Relaxed structures: ErNbO4

In ErNbO4, every Er atom was replaced by Y, La, Gd or Yb. Each began in the structure of ErNbO4, and the atoms and the lattice relaxed within its symmetry.

GdNbO4 (Cmmm), spin-polarized, unstable to distortion according to a learned potential, relaxed in PBE (VASP):
{"group": "Cmmm", "cell": {"a": 7.035, "b": 7.252, "c": 3.263}, "sites": [["Gd", "2b", 0, 0.5, 0], ["Nb", "2d", 0, 0, 0.5], ["O", "4h", 0.2229, 0.5, 0.5], ["O", "4i", 0, 0.1756, 0]]}

LaNbO4 (Cmmm), held on the lattice of ErNbO4, relaxed in PBE (VASP):
{"group": "Cmmm", "cell": {"a": 6.961, "b": 7.168, "c": 3.226}, "sites": [["La", "2b", 0, 0.5, 0], ["Nb", "2d", 0, 0, 0.5], ["O", "4h", 0.2294, 0.5, 0.5], ["O", "4i", 0, 0.1743, 0]]}
